Crystal record: Pt2Pb3Se3Te2 (R-3m)

This crystal was built from Sn2Ge3Se3Te2 (R-3m; itself made from GeSe by substitution) by replacing Ge by Pb, then replacing Sn by Pt.

The geometry is from r2SCAN (VASP, 500 eV cutoff) under symmetry constraints. Values from PBEsol (VASP) and the machine-learned potential PET-OMat-S follow a separate relaxation.

Computing times, on virtual CPUs of a shared AMD EPYC server
Method | k-points | One run
r2SCAN (VASP) | 8×8×8 | 6.6 min on 16 CPUs
PBEsol (VASP) | 8×8×8 | 1.9 min on 12 CPUs
r2SCAN-L (VASP) | 8×8×8 | 4.5 min on 6 CPUs
HSE06 (VASP) | 4×4×4 | 45 min on 16 CPUs
PET-OMat-S | n/a | under 1 s on 1 CPU
One run is the wall time to compute the 10-atom cell from scratch, at fixed geometry with those k-points, plus any analysis of its bands, orbitals and charges, which differs between methods.

An atom moved by 0.8 Å as the cell relaxed, so its bonds may not be those that it was built with. A machine-learned potential finds that this structure, once disturbed, distorts and gains at least 146 meV per atom. The density of states is a broadened average over interpolated bands, and can be 20% or more from the value at the Fermi level itself.

Formation energy (eV/atom): r2SCAN gives −0.238, PBEsol gives −0.190, PET-OMat-S gives −0.207
Volume per atom (Å³): r2SCAN gives 25.68, PBEsol gives 24.90, PET-OMat-S gives 26.10
Bulk modulus (GPa): PET-OMat-S gives 60
Density of states at E_F (states/eV per atom): r2SCAN gives 0.42, PBEsol gives 0.50

It has no band gap in r2SCAN.

At 0 K, PET-OMat-S finds it unstable, with imaginary vibration in a supercell of 40 atoms (down to 60i cm⁻¹).

The crystal is trigonal, R-3m (No. 166, hexagonal axes), with a = 4.189 Å, c = 50.697 Å. Its sites are Pb 6c (0, 0, 0.0845), 3b (0, 0, 1/2); Se 6c (0, 0, 0.3802), 3a (0, 0, 0); Pt 6c (0, 0, 0.3065); Te 6c (0, 0, 0.2082).